Orthorhombic Ta3NbP4 from first principles

The starting structure is that of TaP (P-6m2), with 1/4 of the Ta replaced by Nb in one ordered arrangement.

Our DFT code relaxed the cell in r2SCAN, with our DFT code's soft PAW datasets, plane waves to 500 eV, Gaussian smearing of 0.1 eV. A copy was also relaxed with PBEsol (our DFT code) and the machine-learned potential PET-OMat-S.

Computing times, on virtual CPUs of a shared AMD EPYC server
Method | k-points | One run
r2SCAN (our DFT code) | 12×12×12 | 98 s on 2 CPUs
r2SCAN (VASP) | 12×12×12 | not given
PBEsol (our DFT code) | 12×12×12 | 2.1 min on 1 CPU
r2SCAN+SOC (our DFT code) | 12×12×12 | 1.7 min on 6 CPUs
OFR2 (VASP) | 12×12×12 | not given
HSE06 (our DFT code) | 11×11×11 | 64 s on 16 CPUs
HSEsol (our DFT code) | 11×11×11 | 59 s on 16 CPUs
PET-OMat-S | n/a | under 1 s on 1 CPU
One run is the wall time to compute the 8-atom cell from scratch, at fixed geometry with those k-points, plus any analysis of its bands, orbitals and charges, which differs between methods.

The formation energy's elemental references include orthorhombic P. The density of states is a broadened average over interpolated bands, and can be 20% or more from the value at the Fermi level itself.

The crystal is orthorhombic, Imm2 (No. 44), with a = 3.320 Å, b = 13.274 Å, c = 5.751 Å. Its sites are P 4d (0, 0.1253, 0.000), 4d (0, 0.3750, 0.000); Nb 2b (0, 1/2, 0.334); Ta 2a (0, 0, 0.333), 4d (0, 0.2501, 1/3).

Formation energy (eV/atom): r2SCAN gives −1.041, PBEsol gives −1.045, PET-OMat-S gives −0.939
Volume per atom (Å³): r2SCAN gives 15.84, PBEsol gives 15.50, PET-OMat-S gives 16.00
Bulk modulus (GPa): PBEsol gives 212, PET-OMat-S gives 197
Density of states at E_F (states/eV per atom): r2SCAN gives 0.15, PBEsol gives 0.16
Shear modulus (GPa): PBEsol gives 131, PET-OMat-S gives 125
Debye temperature from elasticity (K): PBEsol gives 475, PET-OMat-S gives 466
Highest phonon at Γ (cm⁻¹): PBEsol gives 409, PET-OMat-S gives 411

It has no band gap in r2SCAN, and the states at the Fermi level are mainly Ta d and Nb d. It has none in HSE06 or HSEsol either.

At 0 K, PBEsol finds no imaginary vibration at the zone centre.